Trigonal Mn3NiS6 from first principles

This crystal was built from V3NiS6 (R-3) by replacing V by Mn.

Method
Structure relaxed by r2SCAN in the program VASP. Relaxed separately: PBEsol (Quantum ESPRESSO) and the machine-learned potential PET-OMat-S.

Computing times, on virtual CPUs of a shared AMD EPYC server
Method | k-points | One run
r2SCAN (VASP) | 7×7×7 | not given
PBEsol (Quantum ESPRESSO) | 7×7×7 | 4.7 min on 16 CPUs
HSE06 (VASP) | 4×4×4 | not given
PET-OMat-S | n/a | under 1 s on 1 CPU
PBEsol+DMFT (w2dynamics) | 8×8×8 | not given
One run is the wall time to compute the 10-atom cell from scratch, at fixed geometry with those k-points, plus any analysis of its bands, orbitals and charges, which differs between methods. DMFT's k-points and times are for primitive cells, which can have fewer atoms, and one run covers its bands and all the iterations of its loop.

r2SCAN tends to overstate a metal's moments. The formation energy's elemental references include antiferromagnetic fcc Mn and the S8 molecule. Bulk Mn3NiS6 was computed with parallel spins. At its relaxed geometry under PBEsol, one antiparallel start ends about 85 meV per magnetic atom higher, and no other order was tried. That test may not hold for r2SCAN, which finds much larger moments.

Structure
The crystal is trigonal (R-3). Its primitive cell in JSON:
{"lattice_angstrom": [[2.979, 1.7199, 5.5674], [-2.979, 1.7199, 5.5674], [0.0, -3.4398, 5.5674]], "species": ["S", "S", "S", "S", "S", "S", "Mn", "Mn", "Mn", "Ni"], "fractional": [[0.0857, 0.4059, 0.7677], [0.9143, 0.5941, 0.2323], [0.4059, 0.7677, 0.0857], [0.5941, 0.2323, 0.9143], [0.7677, 0.0857, 0.4059], [0.2323, 0.9143, 0.5941], [0.5, 0.5, 0.5], [0.826, 0.826, 0.826], [0.174, 0.174, 0.174], [0.0, 0.0, 0.0]]}

Stability
At 0 K, PET-OMat-S finds no imaginary vibration in a supercell of 80 atoms.

Properties
Property | Method and value
Formation energy (eV/atom) | PBEsol gives −0.618, PET-OMat-S gives −0.563
Spin moment per atom (μB) | PBEsol gives 0.78
Volume per atom (Å³) | PBEsol gives 14.96, PET-OMat-S gives 15.92
Bulk modulus (GPa) | PET-OMat-S gives 55

Dynamical mean-field theory (PBEsol+DMFT in w2dynamics; U = 6 eV and J = 0.76 eV on Mn d; U = 8.5 eV and J = 0.93 eV on Ni d; a static U of 3 eV on S p) describes the paramagnet at 600 K. Such results depend on U and J, and some true Mott insulators stay metals. The paramagnet is a metal whose carriers scatter off the localised d electrons of Mn, so no mass enhancement is given. It has unscreened d moments of up to 3.6 μB.